Relaxed structures: Sb2SSeTe

Sheets with different numbers of (0001) layers were taken from layered Sb2SSeTe, stacked as in the bulk. Indices refer to the conventional cell of the ordered crystal (R3m). Each sheet stands free in vacuum, and its atoms and in-plane lattice relaxed.

A sheet of Sb2SSeTe (R3m), 1 layer, relaxed in PBE+D3(BJ) (VASP):
5
Lattice="4.0372 0 0 -2.0186 3.4963 0 0 0 19.8514" pbc="T T F"
S 0 2.331 6.491
Sb 2.019 1.165 7.83
Se 0 0 9.698
Sb 0 2.331 11.545
Te 2.019 1.165 13.368

A sheet of Sb2SSeTe (R3m), 2 layers, relaxed in PBE+D3(BJ) (VASP):
10
Lattice="4.044 0 0 -2.022 3.5022 0 0 0 29.2511" pbc="T T F"
S 0 2.335 6.437
Sb 2.022 1.167 7.769
Se 0 0 9.635
Sb 0 2.335 11.478
Te 2.022 1.167 13.298
S 0 0 15.953
Sb 0 2.335 17.305
Se 2.022 1.167 19.157
Sb 0 0 21.005
Te 0 2.335 22.824

A sheet of Sb2SSeTe (R3m), 3 layers, relaxed in PBE+D3(BJ) (VASP):
15
Lattice="4.0495 0 0 -2.0248 3.507 0 0 0 38.6509" pbc="T T F"
S 0 2.338 6.404
Sb 2.025 1.169 7.735
Se 0 0 9.593
Sb 0 2.338 11.438
Te 2.025 1.169 13.253
S 0 0 15.898
Sb 0 2.338 17.247
Se 2.025 1.169 19.086
Sb 0 0 20.943
Te 0 2.338 22.756
S 2.025 1.169 25.401
Sb 0 0 26.755
Se 0 2.338 28.588
Sb 2.025 1.169 30.442
Te 0 0 32.251
